Relaxed structures: Al

In pure Al, one Al atom in 36 was replaced by Mg or Au. All runs used one cell of 36 atoms, in which the atoms and the lattice relaxed.

Mg substituting for Al in Al (I4/mmm), 1 in 36, relaxed in r2SCAN (our DFT code):
{"group": "Cmmm", "cell": {"a": 11.971, "b": 11.975, "c": 8.07}, "sites": [["Al", "2d", 0, 0, 0.5], ["Al", "4g", 0.1664, 0.5, 0], ["Al", "4h", 0.1656, 0.5, 0.5], ["Al", "4i", 0, 0.3336, 0], ["Al", "4j", 0, 0.3344, 0.5], ["Al", "4l", 0, 0.5, 0.2494], ["Al", "8n", 0, 0.1686, 0.2523], ["Al", "8o", 0.1686, 0, 0.2523], ["Al", "8p", 0.1682, 0.1683, 0], ["Al", "8q", 0.1672, 0.1672, 0.5], ["Al", "16r", 0.1661, 0.3339, 0.2506], ["Mg", "2a", 0, 0, 0]]}

Mg substituting for Al in Al (I4/mmm), 1 in 36, relaxed in PBEsol (VASP):
{"group": "Cmmm", "cell": {"a": 12.04, "b": 12.043, "c": 8.106}, "sites": [["Al", "2d", 0, 0, 0.5], ["Al", "4g", 0.1663, 0.5, 0], ["Al", "4h", 0.1655, 0.5, 0.5], ["Al", "4i", 0, 0.3337, 0], ["Al", "4j", 0, 0.3345, 0.5], ["Al", "4l", 0, 0.5, 0.2494], ["Al", "8n", 0, 0.1686, 0.2523], ["Al", "8o", 0.1686, 0, 0.2523], ["Al", "8p", 0.1682, 0.1682, 0], ["Al", "8q", 0.1673, 0.1673, 0.5], ["Al", "16r", 0.1661, 0.3339, 0.2506], ["Mg", "2a", 0, 0, 0]]}

Au substituting for Al in Al (I4/mmm), 1 in 36, relaxed in r2SCAN (our DFT code):
{"group": "P4/mmm", "cell": {"a": 8.442, "c": 8.048}, "sites": [["Al", "1b", 0, 0, 0.5], ["Al", "2h", 0.5, 0.5, 0.2499], ["Al", "4j", 0.3346, 0.3346, 0], ["Al", "4k", 0.3341, 0.3341, 0.5], ["Al", "4l", 0, 0.3332, 0], ["Al", "4m", 0, 0.3342, 0.5], ["Al", "8r", 0.1675, 0.1675, 0.2514], ["Al", "8t", 0.1665, 0.5, 0.2491], ["Au", "1a", 0, 0, 0]]}

Au substituting for Al in Al (I4/mmm), 1 in 36, relaxed in PBEsol (VASP):
{"group": "P4/mmm", "cell": {"a": 8.48, "c": 8.092}, "sites": [["Al", "1b", 0, 0, 0.5], ["Al", "2h", 0.5, 0.5, 0.2502], ["Al", "4j", 0.3346, 0.3346, 0], ["Al", "4k", 0.334, 0.334, 0.5], ["Al", "4l", 0, 0.3326, 0], ["Al", "4m", 0, 0.3339, 0.5], ["Al", "8r", 0.1671, 0.1671, 0.2506], ["Al", "8t", 0.1665, 0.5, 0.2491], ["Au", "1a", 0, 0, 0]]}
